Relaxed structures: CoAuSn6

In CoAuSn6, one Co atom in 4 was replaced by Al, Fe or Ni. All runs used one cell of 32 atoms, in which the atoms and the lattice relaxed.

CoAuSn6 (R-3), relaxed in r2SCAN+rVV10:
{"group": "R-3", "cell": {"a": 6.379, "c": 16.043}, "sites": [["Au", "3b", 0, 0, 0.5], ["Co", "3a", 0, 0, 0], ["Sn", "18f", 0.0265, 0.6272, 0.4144]]}

Al substituting for Co in CoAuSn6 (R-3), 1 in 4, relaxed in r2SCAN:
{"group": "R-3", "cell": {"a": 12.972, "c": 16.115}, "sites": [["Al", "3a", 0, 0, 0], ["Au", "3b", 0, 0, 0.5], ["Au", "9d", 0, 0.5, 0.5], ["Co", "9e", 0, 0.5, 0], ["Sn", "18f", 0.0026, 0.8131, 0.5818], ["Sn", "18f", 0.0116, 0.3193, 0.5889], ["Sn", "18f", 0.0206, 0.8666, 0.2498], ["Sn", "18f", 0.0415, 0.2055, 0.0829]]}

Al substituting for Co in CoAuSn6 (R-3), 1 in 4, relaxed in PBEsol:
{"group": "R-3", "cell": {"a": 12.908, "c": 15.862}, "sites": [["Al", "3a", 0, 0, 0], ["Au", "3b", 0, 0, 0.5], ["Au", "9d", 0, 0.5, 0.5], ["Co", "9e", 0, 0.5, 0], ["Sn", "18f", 0.0057, 0.8175, 0.5848], ["Sn", "18f", 0.0115, 0.3179, 0.5872], ["Sn", "18f", 0.018, 0.8645, 0.2498], ["Sn", "18f", 0.0399, 0.206, 0.0821]]}

Al substituting for Co in CoAuSn6 (R-3), 1 in 4, relaxed in r2SCAN+rVV10:
{"group": "R-3", "cell": {"a": 12.934, "c": 15.912}, "sites": [["Al", "3a", 0, 0, 0], ["Au", "3b", 0, 0, 0.5], ["Au", "9d", 0, 0.5, 0.5], ["Co", "9e", 0, 0.5, 0], ["Sn", "18f", 0.0051, 0.8157, 0.5838], ["Sn", "18f", 0.012, 0.3187, 0.5881], ["Sn", "18f", 0.0187, 0.8658, 0.2506], ["Sn", "18f", 0.0413, 0.2055, 0.0831]]}

Al substituting for Co in CoAuSn6 (R-3), 1 in 4, relaxed in HISS:
{"group": "R-3", "cell": {"a": 12.858, "c": 16.096}, "sites": [["Al", "3a", 0, 0, 0], ["Au", "3b", 0, 0, 0.5], ["Au", "9d", 0, 0.5, 0.5], ["Co", "9e", 0, 0.5, 0], ["Sn", "18f", 0.0014, 0.8128, 0.5818], ["Sn", "18f", 0.0088, 0.3173, 0.5874], ["Sn", "18f", 0.0203, 0.8664, 0.2511], ["Sn", "18f", 0.0447, 0.2066, 0.0842]]}

Al substituting for Co in CoAuSn6 (R-3), 1 in 4, relaxed in HSE06:
{"group": "R-3", "cell": {"a": 12.928, "c": 16.092}, "sites": [["Al", "3a", 0, 0, 0], ["Au", "3b", 0, 0, 0.5], ["Au", "9d", 0, 0.5, 0.5], ["Co", "9e", 0, 0.5, 0], ["Sn", "18f", 0.0024, 0.814, 0.5827], ["Sn", "18f", 0.0096, 0.3172, 0.5874], ["Sn", "18f", 0.0199, 0.8658, 0.2505], ["Sn", "18f", 0.0431, 0.2064, 0.0831]]}

Fe substituting for Co in CoAuSn6 (R-3), 1 in 4, spin-polarized, relaxed in r2SCAN:
{"group": "R-3", "cell": {"a": 12.844, "c": 16.261}, "sites": [["Au", "3b", 0, 0, 0.5], ["Au", "9d", 0, 0.5, 0.5], ["Co", "9e", 0, 0.5, 0], ["Fe", "3a", 0, 0, 0], ["Sn", "18f", 0.0096, 0.8145, 0.5852], ["Sn", "18f", 0.0112, 0.3131, 0.5855], ["Sn", "18f", 0.0206, 0.8661, 0.2506], ["Sn", "18f", 0.0377, 0.1913, 0.0811]]}

Fe substituting for Co in CoAuSn6 (R-3), 1 in 4, spin-polarized, relaxed in PBEsol:
{"group": "R-3", "cell": {"a": 12.728, "c": 16.093}, "sites": [["Au", "3b", 0, 0, 0.5], ["Au", "9d", 0, 0.5, 0.5], ["Co", "9e", 0, 0.5, 0], ["Fe", "3a", 0, 0, 0], ["Sn", "18f", 0.0105, 0.3127, 0.5833], ["Sn", "18f", 0.0134, 0.8159, 0.5864], ["Sn", "18f", 0.0171, 0.8635, 0.2532], ["Sn", "18f", 0.0335, 0.1816, 0.0818]]}

Fe substituting for Co in CoAuSn6 (R-3), 1 in 4, spin-polarized, relaxed in r2SCAN+rVV10:
{"group": "R-3", "cell": {"a": 12.802, "c": 16.078}, "sites": [["Au", "3b", 0, 0, 0.5], ["Au", "9d", 0, 0.5, 0.5], ["Co", "9e", 0, 0.5, 0], ["Fe", "3a", 0, 0, 0], ["Sn", "18f", 0.0107, 0.8157, 0.5858], ["Sn", "18f", 0.0117, 0.3134, 0.5853], ["Sn", "18f", 0.0197, 0.866, 0.2509], ["Sn", "18f", 0.0371, 0.191, 0.0809]]}

Fe substituting for Co in CoAuSn6 (R-3), 1 in 4, spin-polarized, relaxed in HSE06:
{"group": "R-3", "cell": {"a": 12.878, "c": 16.096}, "sites": [["Au", "3b", 0, 0, 0.5], ["Au", "9d", 0, 0.5, 0.5], ["Co", "9e", 0, 0.5, 0], ["Fe", "3a", 0, 0, 0], ["Sn", "18f", 0.0066, 0.815, 0.5851], ["Sn", "18f", 0.0102, 0.313, 0.5857], ["Sn", "18f", 0.0222, 0.867, 0.2489], ["Sn", "18f", 0.0405, 0.1991, 0.0803]]}

Ni substituting for Co in CoAuSn6 (R-3), 1 in 4, relaxed in r2SCAN:
{"group": "R-3", "cell": {"a": 12.839, "c": 16.098}, "sites": [["Au", "3b", 0, 0, 0.5], ["Au", "9d", 0, 0.5, 0.5], ["Co", "9e", 0, 0.5, 0], ["Ni", "3a", 0, 0, 0], ["Sn", "18f", 0.0109, 0.8132, 0.5847], ["Sn", "18f", 0.0142, 0.315, 0.5874], ["Sn", "18f", 0.0211, 0.8673, 0.251], ["Sn", "18f", 0.034, 0.1837, 0.0799]]}

Ni substituting for Co in CoAuSn6 (R-3), 1 in 4, relaxed in PBEsol:
{"group": "R-3", "cell": {"a": 12.762, "c": 15.922}, "sites": [["Au", "3b", 0, 0, 0.5], ["Au", "9d", 0, 0.5, 0.5], ["Co", "9e", 0, 0.5, 0], ["Ni", "3a", 0, 0, 0], ["Sn", "18f", 0.0118, 0.8155, 0.5854], ["Sn", "18f", 0.014, 0.3162, 0.5868], ["Sn", "18f", 0.0188, 0.8654, 0.2514], ["Sn", "18f", 0.0326, 0.1837, 0.0803]]}

Ni substituting for Co in CoAuSn6 (R-3), 1 in 4, relaxed in r2SCAN+rVV10:
{"group": "R-3", "cell": {"a": 12.791, "c": 15.95}, "sites": [["Au", "3b", 0, 0, 0.5], ["Au", "9d", 0, 0.5, 0.5], ["Co", "9e", 0, 0.5, 0], ["Ni", "3a", 0, 0, 0], ["Sn", "18f", 0.0117, 0.8141, 0.5851], ["Sn", "18f", 0.0145, 0.3152, 0.5872], ["Sn", "18f", 0.0203, 0.867, 0.2512], ["Sn", "18f", 0.0339, 0.1841, 0.0799]]}

Ni substituting for Co in CoAuSn6 (R-3), 1 in 4, relaxed in HISS:
{"group": "R-3", "cell": {"a": 12.738, "c": 16.024}, "sites": [["Au", "3b", 0, 0, 0.5], ["Au", "9d", 0, 0.5, 0.5], ["Co", "9e", 0, 0.5, 0], ["Ni", "3a", 0, 0, 0], ["Sn", "18f", 0.0096, 0.8114, 0.5842], ["Sn", "18f", 0.0128, 0.3127, 0.5867], ["Sn", "18f", 0.0231, 0.8683, 0.2505], ["Sn", "18f", 0.036, 0.1839, 0.08]]}

Ni substituting for Co in CoAuSn6 (R-3), 1 in 4, relaxed in HSE06:
{"group": "R-3", "cell": {"a": 12.81, "c": 16.035}, "sites": [["Au", "3b", 0, 0, 0.5], ["Au", "9d", 0, 0.5, 0.5], ["Co", "9e", 0, 0.5, 0], ["Ni", "3a", 0, 0, 0], ["Sn", "18f", 0.0102, 0.8125, 0.5847], ["Sn", "18f", 0.0131, 0.3135, 0.5868], ["Sn", "18f", 0.022, 0.8675, 0.2509], ["Sn", "18f", 0.0352, 0.184, 0.0799]]}
